Relaxed structures from a DFT study of F on Sb's site in GaSb (F-43m)

They can include metastable forms and reference structures, such as a clean host or a free molecule. Learned potentials proposed many of the starting structures, and made any amorphous part.

A periodic cell (FGa27Sb26, charge -4), relaxed in r2SCAN+rVV10:
54
Lattice="9.157 0 -9.157 0 9.157 -9.157 9.157 9.157 0" pbc="T T T"
Ga 15.319 15.35 -18.268
Ga 10.818 10.463 -16.884
Sb 13.741 13.826 -16.776
Sb 16.852 16.911 -16.79
F 9.456 10.772 -15.585
Ga 15.251 12.256 -15.251
Ga 9.186 6.188 -15.248
Ga 6.221 9.285 -15.156
Ga 12.175 15.261 -15.161
Sb 10.457 13.521 -14.086
Sb 13.726 10.691 -13.759
Sb 7.711 10.972 -13.755
Sb 10.718 7.753 -13.747
Sb 16.818 13.782 -13.726
Sb 13.768 16.851 -13.726
Ga 9.215 15.112 -12.355
Ga 9.095 9.279 -12.263
Ga 12.143 12.353 -12.341
Ga 9.191 3.103 -12.156
Ga 6.112 6.144 -12.178
Ga 12.208 6.198 -12.212
Ga 15.297 9.255 -12.195
Ga 3.069 9.148 -12.145
Ga 6.005 12.039 -12.073
Sb 10.658 16.668 -10.77
Sb 7.647 7.697 -10.67
Sb 13.764 7.713 -10.661
Sb 10.702 10.758 -10.713
Sb 13.777 13.692 -10.69
Sb 7.584 13.76 -10.703
Sb 10.705 4.68 -10.642
Sb 16.857 10.696 -10.629
Sb 4.387 10.725 -10.451
Ga 3.12 6.12 -9.182
Ga 0.201 9.185 -9.178
Ga 9.163 12.271 -9.168
Ga 9.095 6.119 -9.079
Ga 6.077 9.157 -9.121
Ga 12.238 9.273 -9.133
Ga 6.275 3.201 -9.049
Ga 11.959 3.112 -8.869
Sb 4.697 7.521 -7.559
Sb 10.725 7.683 -7.629
Sb 7.643 10.721 -7.621
Sb 13.813 10.762 -7.601
Sb 10.711 13.782 -7.617
Sb 8.018 4.374 -7.371
Ga 3.099 9.189 -6.25
Ga 3.105 3.115 -6.066
Ga 6.283 5.954 -6.123
Ga 9.184 9.183 -6.084
Sb 7.646 7.647 -4.558
Sb 4.634 4.607 -4.486
Sb 10.718 10.721 -4.544

A periodic cell (FGa27Sb26, charge -3, atomic moments summing to 0.5 μB), relaxed in r2SCAN+rVV10:
54
Lattice="9.157 0 -9.157 0 9.157 -9.157 9.157 9.157 0" pbc="T T T"
Ga 15.18 15.223 -18.197
Ga 11.381 10.922 -17.438
Sb 13.411 13.452 -17.053
Sb 16.896 16.902 -16.917
F 10.042 11.34 -15.894
Ga 15.175 12.304 -15.376
Ga 12.261 15.178 -15.383
Ga 9.16 6.187 -15.304
Sb 10.774 7.745 -13.887
Sb 13.744 10.661 -13.831
Sb 16.827 13.714 -13.827
Sb 13.786 16.747 -13.85
Sb 10.718 13.845 -13.66
Sb 7.509 10.706 -13.633
Ga 3.183 9.149 -12.253
Ga 9.224 9.171 -12.3
Ga 12.248 12.182 -12.267
Ga 15.325 15.247 -12.293
Ga 9.227 3.161 -12.166
Ga 12.09 6.097 -12.184
Ga 15.255 9.213 -12.219
Ga 5.964 12.189 -12.064
Sb 7.733 7.595 -10.77
Sb 13.747 7.608 -10.714
Sb 10.7 10.701 -10.705
Sb 16.867 10.666 -10.716
Sb 13.779 13.732 -10.742
Sb 7.595 13.778 -10.664
Sb 10.746 16.847 -10.706
Sb 10.898 4.365 -10.453
Sb 4.408 10.714 -10.485
Ga 6.163 9.13 -9.283
Ga 9.26 6.043 -9.231
Ga 3.11 6.123 -9.206
Ga 12.23 9.14 -9.189
Ga 9.159 12.233 -9.174
Ga 15.305 12.178 -9.215
Ga 0.329 9.43 -9.105
Sb 7.605 4.63 -7.68
Sb 4.663 7.633 -7.677
Sb 7.616 10.696 -7.67
Sb 13.745 10.7 -7.66
Sb 10.709 13.775 -7.662
Sb 10.684 7.638 -7.644
Ga 3.041 9.363 -6.447
Ga 15.328 9.157 -6.181
Ga 3.066 3.076 -6.111
Ga 6.109 6.129 -6.105
Ga 9.179 9.213 -6.123
Ga 8.884 3.352 -5.794
Sb 4.568 4.614 -4.552
Sb 7.647 7.669 -4.583
Sb 10.718 10.702 -4.562
Ga 9.169 6.187 -2.986

A periodic cell (FGa27Sb26, charge -3, atomic moments summing to 0.6 μB), relaxed in r2SCAN+rVV10:
54
Lattice="9.157 0 -9.157 0 9.157 -9.157 9.157 9.157 0" pbc="T T T"
Ga 12.043 12.207 -18.11
Ga 10.819 10.434 -16.883
Sb 13.728 13.789 -16.769
Sb 16.843 16.903 -16.782
F 9.457 10.751 -15.579
Ga 9.181 6.186 -15.244
Ga 6.203 9.284 -15.181
Ga 15.258 12.246 -15.245
Ga 12.168 15.249 -15.173
Sb 10.45 13.517 -14.045
Sb 7.714 10.939 -13.763
Sb 10.71 7.746 -13.741
Sb 13.732 10.695 -13.737
Sb 16.821 13.77 -13.729
Sb 13.767 16.829 -13.732
Ga 12.155 12.358 -12.319
Ga 9.219 15.139 -12.338
Ga 9.185 3.092 -12.165
Ga 6.125 6.14 -12.189
Ga 12.187 6.211 -12.185
Ga 3.072 9.149 -12.172
Ga 15.301 9.244 -12.194
Ga 9.123 9.284 -12.246
Ga 6.038 12.162 -12.107
Sb 10.668 16.694 -10.76
Sb 7.656 7.678 -10.672
Sb 13.757 7.711 -10.654
Sb 10.704 10.766 -10.691
Sb 13.776 13.716 -10.684
Sb 7.595 13.794 -10.668
Sb 10.702 4.641 -10.633
Sb 16.843 10.697 -10.631
Sb 4.471 10.706 -10.538
Ga 3.114 6.133 -9.176
Ga 0.17 9.188 -9.188
Ga 9.158 12.275 -9.154
Ga 6.257 3.201 -9.059
Ga 9.111 6.105 -9.08
Ga 15.289 6.203 -9.089
Ga 6.104 9.158 -9.129
Ga 12.235 9.269 -9.131
Sb 4.686 7.549 -7.572
Sb 10.721 7.671 -7.627
Sb 7.647 10.715 -7.616
Sb 13.794 10.766 -7.602
Sb 10.707 13.789 -7.614
Sb 7.975 4.377 -7.366
Ga 3.115 9.197 -6.215
Ga 3.089 3.117 -6.064
Ga 6.263 5.984 -6.123
Ga 9.182 9.178 -6.085
Sb 7.644 7.646 -4.554
Sb 10.711 10.715 -4.551
Sb 4.594 4.64 -4.5

A periodic cell (FGa64Sb63), relaxed in r2SCAN+rVV10:
128
Lattice="-12.2093 0 12.2093 0 12.2093 12.2093 -12.2093 12.2093 0" pbc="T T T"
Ga -6.069 6.069 -0.001
Ga -12.087 12.008 0.122
Ga -9.264 12.008 2.945
Ga -6.09 3.04 3.053
Ga -6.092 9.131 3.067
Ga -15.2 12.27 3.081
Sb -13.498 13.863 4.339
Sb -4.561 4.577 4.571
Sb -7.626 7.609 4.584
Sb -10.742 10.62 4.606
Ga -12.244 12.268 6.043
Ga -15.168 15.258 6.013
Ga -9.16 3.041 6.123
Ga -12.211 6.071 6.143
Ga -6.095 6.088 6.117
Ga -9.143 9.132 6.119
Ga -15.259 9.155 6.106
Ga -18.292 12.227 6.129
Sb -4.58 7.639 7.63
Sb -13.744 10.732 7.593
Sb -7.639 10.701 7.618
Sb -10.686 13.743 7.601
Sb -16.788 13.789 7.634
Sb -13.726 16.788 7.613
Sb -7.64 4.577 7.651
Sb -10.692 7.625 7.654
Ga -3.068 6.088 9.146
Ga -12.215 9.208 9.129
Ga -6.094 9.186 9.147
Ga -15.285 12.226 9.137
Ga -9.166 12.228 9.148
Ga -12.209 15.251 9.143
Ga -9.155 18.278 9.132
Ga -12.221 21.338 9.146
Ga -12.175 3.068 9.22
Ga -15.257 6.117 9.164
Ga -9.143 6.112 9.189
Ga -18.315 9.154 9.16
Ga -21.338 12.268 9.224
Ga -18.411 15.257 9.255
Sb -13.767 7.71 10.656
Sb -7.631 7.676 10.684
Sb -16.829 10.732 10.676
Sb -10.685 10.708 10.681
Sb -4.564 10.698 10.694
Sb -13.753 13.743 10.67
Sb -7.623 13.744 10.675
Sb -16.811 16.788 10.697
Sb -10.683 16.774 10.677
Sb -13.74 19.816 10.68
Sb -10.676 4.604 10.753
Sb -20.081 13.861 10.927
Ga -15.2 3.065 12.245
Ga -6.138 6.114 12.202
Ga -12.258 6.175 12.163
Ga -15.294 9.209 12.206
Ga -9.171 9.182 12.224
Ga -12.216 12.231 12.204
Ga -6.1 12.225 12.216
Ga -18.377 12.268 12.177
Ga -15.279 15.252 12.213
Ga -9.151 15.257 12.21
Ga -12.212 18.288 12.21
Ga -15.273 21.339 12.199
Ga -9.131 21.28 12.185
Ga -21.849 15.25 12.694
Sb -13.67 4.603 13.744
Sb -16.767 7.622 13.728
Sb -10.685 7.642 13.735
Sb -19.814 10.618 13.678
Sb -13.739 10.708 13.734
Sb -7.622 10.702 13.742
F -22.887 12.459 13.723
Sb -16.819 13.742 13.736
Sb -10.681 13.741 13.742
Sb -4.552 13.74 13.736
Sb -19.909 16.814 13.736
Sb -13.745 16.775 13.739
Sb -7.617 16.778 13.738
Sb -10.683 19.81 13.738
Sb -16.805 19.83 13.752
Sb -13.761 22.828 13.797
Ga -23.948 15.254 14.798
Ga -12.196 9.181 15.249
Ga -18.37 15.28 15.232
Ga -15.232 6.112 15.279
Ga -6.066 9.208 15.274
Ga -15.271 12.228 15.254
Ga -9.148 12.222 15.273
Ga -12.212 15.257 15.271
Ga -15.29 18.279 15.267
Ga -9.154 18.288 15.267
Ga -21.317 18.392 15.311
Ga -12.235 21.28 15.29
Sb -19.982 13.721 16.648
Sb -22.893 16.82 16.725
Sb -13.737 7.676 16.79
Sb -16.804 10.702 16.781
Sb -10.68 10.702 16.797
Sb -13.747 13.744 16.799
Sb -7.617 13.74 16.805
Sb -16.825 16.765 16.793
Sb -10.683 16.777 16.804
Sb -13.761 19.78 16.82
Sb -19.808 19.924 16.824
Sb -16.743 22.945 16.801
Ga -12.221 6.116 18.286
Ga -15.275 9.188 18.326
Ga -18.378 12.232 18.253
Ga -12.204 12.225 18.321
Ga -21.398 15.281 18.26
Ga -15.277 15.263 18.33
Ga -18.319 18.326 18.313
Ga -9.147 9.209 18.355
Sb -16.787 13.713 19.844
Sb -19.838 16.764 19.807
Sb -22.879 19.83 19.826
Sb -16.787 19.845 19.841
Sb -13.726 10.698 19.856
Sb -10.685 13.739 19.871
Sb -13.738 16.761 19.882
Sb -19.829 22.945 19.887
Ga -15.193 12.227 21.436
Ga -18.3 15.261 21.354
Sb -16.747 16.76 22.892
Sb -19.81 19.78 22.869
Sb -22.835 22.826 22.868
Sb -13.587 13.714 23.041

A periodic cell (FGa64Sb63, charge -2), relaxed in r2SCAN+rVV10:
128
Lattice="-12.2093 0 12.2093 0 12.2093 12.2093 -12.2093 12.2093 0" pbc="T T T"
Ga -9.159 9.159 0.004
Ga -12.196 9.209 3.034
Ga -3.095 6.107 3.076
Ga -6.104 9.091 3.101
Sb -10.622 10.768 4.485
Sb -4.612 4.571 4.618
Sb -7.65 7.595 4.631
Sb -13.742 13.746 4.584
Ga -12.219 6.132 6.108
Ga -3.076 9.148 6.133
Ga -15.255 9.162 6.102
Ga -9.193 9.187 6.087
Ga -18.312 12.208 6.119
Ga -12.173 12.209 6.069
Ga -6.134 12.22 6.107
Ga -9.145 15.234 6.103
Ga -12.238 18.307 6.142
Ga -9.185 3.03 6.161
Ga -6.15 6.057 6.186
Ga -15.327 15.236 6.168
Sb -13.732 10.715 7.609
Sb -7.648 10.681 7.64
Sb -10.689 13.735 7.641
Sb -7.701 4.561 7.728
Sb -10.691 7.645 7.65
Sb -4.609 7.619 7.665
Sb -16.911 13.757 7.747
Sb -13.774 16.774 7.666
Ga -15.245 6.106 9.148
Ga -12.141 3.177 9.232
Ga -6.147 9.141 9.191
Ga -12.235 9.17 9.153
Ga -21.346 12.173 9.207
Ga -15.284 12.212 9.153
Ga -9.175 12.198 9.174
Ga -3.065 12.223 9.174
Ga -12.227 15.245 9.177
Ga -6.107 15.261 9.159
Ga -15.343 18.258 9.204
Ga -9.161 18.298 9.161
Ga -12.26 21.291 9.151
Ga -9.29 6.05 9.267
Ga -18.552 15.193 9.387
Sb -13.725 7.623 10.693
Sb -7.656 7.593 10.71
Sb -16.792 10.676 10.686
Sb -10.702 10.677 10.705
Sb -4.59 10.68 10.692
Sb -13.765 13.733 10.705
Sb -7.638 13.733 10.689
Sb -10.696 16.781 10.695
Sb -13.788 19.797 10.705
Sb -16.889 16.759 10.757
Sb -10.498 4.376 10.926
Sb -20.186 13.716 11.019
Ga -12.068 0.117 12.112
Ga -12.132 6.054 12.128
Ga -15.269 9.137 12.212
Ga -9.175 9.13 12.229
Ga -18.37 12.179 12.188
Ga -12.238 12.197 12.228
Ga -6.117 12.202 12.222
Ga -15.318 15.236 12.244
Ga -9.172 15.246 12.221
Ga -3.053 15.237 12.203
Ga -12.229 18.298 12.234
Ga -6.112 18.295 12.208
Ga -15.246 21.396 12.239
Ga -18.425 18.253 12.339
Ga -22.33 13.419 13.156
Sb -20.093 16.589 13.552
Sb -13.799 4.663 13.686
Sb -16.804 7.615 13.746
Sb -7.65 10.681 13.749
Sb -4.59 13.737 13.745
Sb -7.646 16.78 13.748
Sb -10.689 19.838 13.742
Sb -16.808 19.853 13.742
Sb -13.642 22.983 13.668
Sb -10.702 7.605 13.754
Sb -19.789 10.606 13.776
Sb -13.765 10.67 13.762
Sb -16.864 13.73 13.757
Sb -10.706 13.729 13.754
Sb -13.764 16.771 13.753
F -23.249 14.931 14.074
Ga -21.294 12.33 15.111
Ga -3.021 12.205 15.227
Ga -18.398 15.39 15.189
Ga -21.289 18.267 15.189
Ga -12.22 9.14 15.275
Ga -15.306 12.216 15.266
Ga -9.174 12.201 15.283
Ga -6.125 15.249 15.284
Ga -12.231 15.254 15.289
Ga -15.271 18.338 15.271
Ga -9.178 18.302 15.282
Ga -18.311 21.381 15.284
Ga -12.341 3.322 15.388
Sb -13.76 7.625 16.811
Sb -16.81 10.671 16.81
Sb -10.704 10.677 16.812
Sb -13.755 13.717 16.809
Sb -7.653 13.733 16.816
Sb -19.808 13.762 16.76
Sb -16.794 16.79 16.772
Sb -10.695 16.777 16.817
Sb -22.845 16.865 16.849
Sb -19.849 19.835 16.776
Sb -13.72 19.876 16.767
Sb -16.764 22.917 16.785
Ga -15.271 15.279 18.317
Ga -18.309 18.318 18.302
Ga -21.372 21.347 18.317
Ga -12.211 12.215 18.357
Sb -16.797 13.732 19.836
Sb -19.839 16.786 19.836
Sb -13.72 16.789 19.838
Sb -22.909 19.82 19.847
Sb -16.782 19.838 19.837
Sb -19.842 22.882 19.836
Sb -13.754 10.672 19.865
Sb -10.703 13.728 19.913
Ga -18.312 21.356 21.361
Sb -22.931 22.804 22.834
Sb -13.721 13.767 22.851
Sb -16.781 16.786 22.888
Sb -19.845 19.83 22.895

A periodic cell (FGa64Sb63, charge -4), relaxed in r2SCAN+rVV10:
128
Lattice="-12.2093 0 12.2093 0 12.2093 12.2093 -12.2093 12.2093 0" pbc="T T T"
F -11.891 13.804 2.669
Ga -6.052 9.044 3.048
Ga -12.204 9.206 3.045
Ga -6.063 3.037 3.073
Ga -15.146 12.306 3.149
Sb -10.677 10.761 4.546
Sb -13.652 14.019 4.487
Sb -4.544 4.551 4.619
Sb -7.645 7.616 4.607
Ga -12.312 12.31 5.992
Ga -6.104 6.066 6.107
Ga -3.037 9.114 6.094
Ga -9.207 9.198 6.073
Ga -15.325 15.1 6.164
Sb -10.683 7.643 7.629
Sb -4.589 7.618 7.641
Sb -13.722 10.704 7.598
Sb -7.637 10.689 7.617
Sb -10.695 13.745 7.567
Sb -13.775 16.755 7.594
Sb -7.638 4.559 7.665
Sb -16.897 13.701 7.733
Ga -9.178 12.236 9.122
Ga -12.224 15.247 9.116
Ga -9.146 18.271 9.125
Ga -12.21 21.247 9.091
Ga -12.204 3.035 9.211
Ga -15.256 6.09 9.179
Ga -9.185 6.096 9.169
Ga -12.237 9.154 9.152
Ga -6.111 9.166 9.16
Ga -15.278 12.167 9.157
Ga -15.266 18.272 9.153
Ga -18.432 15.188 9.27
Sb -10.693 4.601 10.723
Sb -13.722 7.612 10.708
Sb -7.63 7.625 10.685
Sb -16.797 10.653 10.703
Sb -10.676 10.677 10.666
Sb -4.569 10.687 10.688
Sb -13.743 13.719 10.673
Sb -7.622 13.727 10.674
Sb -16.821 16.763 10.686
Sb -10.693 16.766 10.67
Sb -13.764 19.822 10.693
Sb -19.997 13.749 10.834
Ga -15.279 9.11 12.226
Ga -9.174 9.138 12.222
Ga -24.259 12.199 12.192
Ga -18.358 12.173 12.207
Ga -12.22 12.182 12.202
Ga -6.072 12.236 12.229
Ga -15.282 15.234 12.209
Ga -9.153 15.251 12.205
Ga -18.32 18.302 12.233
Ga -12.207 18.304 12.206
Ga -6.064 18.264 12.205
Ga -15.119 3.12 12.317
Ga -12.309 6.015 12.296
Ga -15.234 21.402 12.253
Ga -21.601 15.244 12.446
Ga -22.762 13.465 13.598
Sb -10.675 7.577 13.733
Sb -13.736 10.65 13.745
Sb -7.62 10.679 13.726
Sb -16.816 13.712 13.737
Sb -10.685 13.714 13.734
Sb -19.875 16.812 13.745
Sb -13.743 16.771 13.733
Sb -7.617 16.761 13.748
Sb -10.686 19.84 13.739
Sb -16.785 19.85 13.736
Sb -13.705 22.965 13.723
Sb -16.715 7.512 13.774
Sb -19.778 10.579 13.762
Sb -4.519 13.741 13.752
Sb -13.432 4.315 13.987
Ga -21.357 12.213 15.11
Ga -15.129 5.93 15.203
Ga -12.206 9.094 15.261
Ga -15.277 12.181 15.258
Ga -9.15 12.188 15.272
Ga -18.363 15.247 15.257
Ga -12.214 15.24 15.267
Ga -15.265 18.312 15.267
Ga -9.153 18.302 15.258
Ga -18.309 21.366 15.284
Ga -21.437 18.232 15.364
Sb -23.122 16.529 16.482
Sb -13.73 7.563 16.788
Sb -16.792 10.642 16.788
Sb -10.691 10.655 16.786
Sb -19.881 13.699 16.762
Sb -13.746 13.715 16.795
Sb -7.621 13.72 16.799
Sb -16.8 16.772 16.776
Sb -10.679 16.77 16.796
Sb -19.855 19.829 16.783
Sb -13.723 19.849 16.778
Sb -16.754 22.912 16.771
Ga -21.462 15.334 18.175
Ga -24.356 18.13 18.178
Ga -18.327 12.218 18.281
Ga -12.209 12.183 18.326
Ga -9.157 15.235 18.337
Ga -15.268 15.261 18.323
Ga -18.327 18.302 18.314
Ga -12.213 18.31 18.319
Ga -21.386 21.322 18.329
Ga -15.264 21.364 18.316
Ga -18.318 24.37 18.328
Sb -13.739 10.649 19.848
Sb -16.783 13.704 19.834
Sb -19.859 16.732 19.792
Sb -22.926 19.715 19.763
Sb -16.779 19.815 19.84
Sb -10.687 13.711 19.867
Sb -13.721 16.77 19.857
Sb -19.862 22.858 19.854
Ga -15.233 12.224 21.386
Ga -18.3 15.263 21.352
Ga -18.316 21.33 21.372
Ga -21.372 24.379 21.408
Sb -22.92 22.775 22.821
Sb -13.706 13.697 22.942
Sb -16.734 16.724 22.917
Sb -19.828 19.777 22.892
Ga -21.345 21.337 24.398

A periodic cell (FGa64Sb63, charge -1, atomic moments summing to 0.5 μB), relaxed in r2SCAN+rVV10:
128
Lattice="-12.2093 0 12.2093 0 12.2093 12.2093 -12.2093 12.2093 0" pbc="T T T"
F -10.554 12.555 2.128
Ga -15.15 12.23 3.022
Ga -6.083 3.042 3.052
Ga -9.148 6.09 3.062
Ga -3.027 6.091 3.077
Ga -6.086 9.118 3.084
Ga -9.117 11.913 3.198
Sb -13.538 13.797 4.422
Sb -4.545 4.549 4.594
Sb -7.608 7.581 4.618
Sb -10.685 10.513 4.73
Ga -9.159 3.032 6.134
Ga -6.072 6.058 6.145
Ga 0.001 6.126 6.125
Ga -15.25 9.157 6.097
Ga -3.05 9.169 6.132
Ga -18.258 12.217 6.092
Ga -12.201 12.214 6.079
Ga -6.148 12.209 6.095
Ga -15.163 15.232 6.061
Ga -9.189 15.265 6.084
Ga -9.12 9.033 6.23
Sb -13.729 10.698 7.619
Sb -10.68 13.727 7.634
Sb -13.722 16.79 7.645
Sb -7.619 4.542 7.674
Sb -10.682 7.537 7.725
Sb -4.567 7.624 7.655
Sb -7.62 10.663 7.67
Sb -16.768 13.747 7.652
Ga -9.154 18.301 9.147
Ga -6.077 9.148 9.2
Ga -12.205 9.166 9.153
Ga -21.305 12.216 9.176
Ga -15.262 12.194 9.168
Ga -9.156 12.205 9.172
Ga -12.204 15.248 9.167
Ga -15.259 18.306 9.189
Ga -9.137 6.021 9.257
Ga -18.377 15.216 9.269
Sb -7.623 7.619 10.719
Sb -13.773 7.677 10.662
Sb -16.83 10.706 10.688
Sb -10.68 10.682 10.699
Sb -4.543 10.687 10.713
Sb -13.739 13.73 10.696
Sb -7.619 13.736 10.686
Sb -16.805 16.78 10.718
Sb -10.678 16.783 10.689
Sb -13.719 19.85 10.699
Sb -10.724 4.523 10.76
Sb -20.057 13.813 10.867
Ga -15.234 3.06 12.188
Ga -18.303 6.095 12.205
Ga -12.254 6.143 12.169
Ga -15.297 9.179 12.211
Ga -9.16 9.151 12.235
Ga -12.207 12.21 12.222
Ga -6.084 12.217 12.221
Ga -18.381 12.252 12.184
Ga -15.273 15.246 12.231
Ga -9.148 15.256 12.213
Ga -12.201 18.309 12.221
Ga -9.156 21.338 12.195
Ga -18.386 18.238 12.272
Ga -15.156 21.441 12.258
Ga -23.93 12.606 12.358
Ga -9.999 2.646 12.583
Sb -20.092 16.616 13.623
Sb -13.711 4.582 13.728
Sb -16.772 7.607 13.75
Sb -10.694 7.62 13.743
Sb -19.8 10.614 13.72
Sb -13.751 10.69 13.739
Sb -7.616 10.69 13.743
Sb -16.831 13.737 13.743
Sb -10.673 13.736 13.749
Sb -4.542 13.741 13.739
Sb -13.736 16.783 13.746
Sb -7.616 16.782 13.739
Sb -16.774 19.844 13.728
Sb -13.523 23.069 13.667
Sb -10.677 19.835 13.753
Ga -24.094 15.262 14.955
Ga -18.429 15.287 15.192
Ga -21.321 18.299 15.247
Ga -12.226 21.387 15.246
Ga -12.207 9.166 15.258
Ga -15.285 12.218 15.259
Ga -9.139 12.212 15.275
Ga -12.207 15.259 15.274
Ga -15.283 18.297 15.271
Ga -18.27 21.387 15.267
Sb -19.908 13.72 16.746
Sb -16.853 16.764 16.749
Sb -13.734 7.65 16.803
Sb -16.794 10.685 16.804
Sb -10.687 10.697 16.79
Sb -13.747 13.736 16.789
Sb -7.611 13.741 16.801
Sb -22.891 16.82 16.768
Sb -10.669 16.777 16.803
Sb -13.739 19.834 16.773
Sb -19.826 19.868 16.768
Sb -16.715 22.928 16.756
Ga -9.145 9.17 18.308
Ga -12.202 12.229 18.328
Ga -15.309 15.261 18.284
Ga -18.326 18.318 18.296
Ga -12.208 18.313 18.311
Sb -16.803 13.724 19.837
Sb -19.849 16.78 19.818
Sb -13.769 16.79 19.802
Sb -16.794 19.845 19.821
Sb -19.809 22.914 19.814
Sb -13.725 10.699 19.86
Sb -10.688 13.739 19.881
Sb -22.877 19.872 19.86
Ga -15.269 18.321 21.347
Ga -15.238 12.233 21.397
Ga -18.317 15.267 21.354
Ga -12.259 15.297 21.367
Ga -24.402 21.411 21.416
Ga -18.317 21.367 21.352
Sb -13.67 13.726 22.946
Sb -16.779 16.786 22.88
Sb -19.83 19.824 22.881
Sb -22.847 22.948 22.933

A periodic cell (FGa64Sb63, charge +1, atomic moments summing to 0.4 μB), relaxed in r2SCAN+rVV10:
128
Lattice="-12.2093 0 12.2093 0 12.2093 12.2093 -12.2093 12.2093 0" pbc="T T T"
Ga -3.029 3.026 0.008
Ga -12.059 12.076 0.15
Ga -9.294 12.073 2.914
Ga -3.067 6.13 3.072
Ga -6.121 9.157 3.059
Ga -15.271 12.21 3.067
Sb -13.706 13.74 4.55
Sb -4.581 4.581 4.575
Sb -7.639 7.622 4.571
Sb -10.753 10.645 4.568
Ga -3.043 3.073 6.099
Ga -6.104 6.108 6.106
Ga -0.017 6.132 6.119
Ga -9.151 9.159 6.088
Ga -3.067 9.17 6.114
Ga -18.309 12.203 6.111
Ga -12.22 12.211 6.112
Ga -6.159 12.204 6.052
Ga -9.168 15.239 6.085
Sb -7.635 4.58 7.629
Sb -10.696 7.635 7.612
Sb -4.579 7.631 7.632
Sb -13.745 10.681 7.624
Sb -7.643 10.686 7.621
Sb -16.789 13.741 7.632
Sb -10.683 13.729 7.628
Sb -13.728 16.791 7.636
Ga -9.138 6.133 9.141
Ga -12.212 9.162 9.147
Ga -6.095 9.171 9.144
Ga -21.356 12.208 9.148
Ga -9.162 18.27 9.138
Ga -12.204 3.027 9.18
Ga -6.112 3.072 9.168
Ga -3.055 6.106 9.158
Ga -15.267 12.204 9.152
Ga -9.16 12.203 9.16
Ga -2.997 12.207 9.212
Ga -12.214 15.246 9.155
Ga -6.098 15.241 9.15
Ga -12.22 21.364 9.171
Sb -10.704 4.61 10.672
Sb -13.745 7.645 10.673
Sb -7.625 7.654 10.679
Sb -16.796 10.681 10.673
Sb -10.689 10.682 10.68
Sb -4.568 10.684 10.689
Sb -19.87 13.736 10.713
Sb -13.74 13.723 10.679
Sb -7.628 13.729 10.681
Sb -16.786 16.79 10.693
Sb -10.684 16.765 10.681
Sb -13.73 19.829 10.691
Ga -9.135 3.148 12.183
Ga -12.215 6.141 12.206
Ga -6.093 6.131 12.195
Ga -15.272 9.161 12.207
Ga -9.156 9.168 12.209
Ga -18.307 12.21 12.201
Ga -12.212 12.203 12.207
Ga -6.103 12.204 12.21
Ga -15.264 15.246 12.206
Ga -9.158 15.241 12.21
Ga -12.213 18.282 12.207
Ga -6.088 18.267 12.212
Ga -9.135 21.269 12.182
Ga -15.247 21.368 12.201
Sb -13.743 4.606 13.718
Sb -16.805 7.634 13.723
Sb -10.682 7.646 13.736
Sb -19.849 10.644 13.667
Sb -13.739 10.681 13.73
Sb -7.626 10.686 13.738
F -22.888 12.696 13.722
Sb -16.79 13.728 13.737
Sb -10.684 13.721 13.736
Sb -4.574 13.73 13.737
Sb -13.739 16.765 13.736
Sb -7.629 16.762 13.738
Sb -16.773 19.849 13.75
Sb -10.682 19.799 13.736
Sb -19.834 16.815 13.758
Sb -13.729 22.857 13.801
Ga -12.223 3.135 15.275
Ga -9.152 6.141 15.271
Ga -12.209 9.168 15.264
Ga -15.259 12.202 15.259
Ga -9.155 12.202 15.264
Ga -18.334 15.236 15.254
Ga -12.21 15.241 15.262
Ga -6.102 15.246 15.269
Ga -15.282 18.27 15.258
Ga -9.153 18.281 15.267
Ga -12.237 21.268 15.284
Ga -18.308 21.374 15.267
Sb -19.967 13.707 16.664
Sb -13.741 7.654 16.793
Sb -16.799 10.686 16.777
Sb -10.681 10.686 16.794
Sb -13.739 13.728 16.792
Sb -7.626 13.721 16.794
Sb -22.877 16.815 16.795
Sb -16.808 16.754 16.791
Sb -10.682 16.762 16.791
Sb -13.761 19.772 16.813
Sb -19.828 19.853 16.801
Sb -16.78 22.888 16.802
Ga -12.21 12.203 18.317
Ga -15.269 15.241 18.322
Ga -9.151 15.245 18.318
Ga -18.316 18.298 18.313
Ga -12.207 18.268 18.331
Ga -15.261 21.344 18.316
Ga -21.363 21.373 18.32
Sb -16.789 13.706 19.84
Sb -10.684 13.73 19.846
Sb -19.837 16.755 19.821
Sb -16.786 19.822 19.842
Sb -19.828 22.888 19.849
Sb -13.73 10.683 19.851
Sb -13.74 16.755 19.862
Sb -22.879 19.848 19.855
Ga -15.258 18.298 21.373
Ga -18.313 21.343 21.367
Sb -16.767 16.753 22.89
Sb -19.816 19.772 22.868
Sb -22.83 22.853 22.897
Sb -13.606 13.699 23.023
